Relaxed structures: Sc4AlN5

A uniaxial stress strained Sc4AlN5 along [11-20]. Positive strain is tensile. Indices refer to the conventional cell of the ordered crystal (R-3m). On the cubic axes of the simpler crystal in which Al and Sc aren't told apart, [11-20] is of the type <110>. The atoms and the rest of the lattice relaxed, so that the only stress is the imposed one.

Sc4AlN5 (R-3m), -0.5% uniaxial strain along [11-20], relaxed in PBE (VASP):
{"group": "C2/m", "cell": {"a": 5.45, "b": 3.127, "c": 12.914, "beta": 98.18}, "sites": [["Al", "2d", 0, 0.5, 0.5], ["N", "2a", 0, 0, 0], ["N", "4i", 0.0973, 0.5, 0.7943], ["N", "4i", 0.1947, 0, 0.5885], ["Sc", "4i", 0.104, 0, 0.3088], ["Sc", "4i", 0.2013, 0.5, 0.1028]]}

Sc4AlN5 (R-3m), -1% uniaxial strain along [11-20], relaxed in PBE (VASP):
{"group": "C2/m", "cell": {"a": 5.458, "b": 3.111, "c": 12.927, "beta": 98.27}, "sites": [["Al", "2d", 0, 0.5, 0.5], ["N", "2a", 0, 0, 0], ["N", "4i", 0.0965, 0.5, 0.7943], ["N", "4i", 0.1933, 0, 0.5884], ["Sc", "4i", 0.1051, 0, 0.3088], ["Sc", "4i", 0.2017, 0.5, 0.1028]]}

Sc4AlN5 (R-3m), -1.5% uniaxial strain along [11-20], relaxed in PBE (VASP):
{"group": "C2/m", "cell": {"a": 5.466, "b": 3.095, "c": 12.94, "beta": 98.36}, "sites": [["Al", "2d", 0, 0.5, 0.5], ["N", "2a", 0, 0, 0], ["N", "4i", 0.0958, 0.5, 0.7943], ["N", "4i", 0.1919, 0, 0.5884], ["Sc", "4i", 0.1062, 0, 0.3088], ["Sc", "4i", 0.2021, 0.5, 0.1028]]}

Sc4AlN5 (R-3m), -1.5% uniaxial strain along [11-20], other dimensions held, relaxed in PBE (VASP):
{"group": "C2/m", "cell": {"a": 5.443, "b": 3.095, "c": 12.901, "beta": 98.08}, "sites": [["Al", "2d", 0, 0.5, 0.5], ["N", "2a", 0, 0, 0], ["N", "4i", 0.0965, 0.5, 0.7942], ["N", "4i", 0.1933, 0, 0.5883], ["Sc", "4i", 0.105, 0, 0.3088], ["Sc", "4i", 0.2017, 0.5, 0.1029]]}
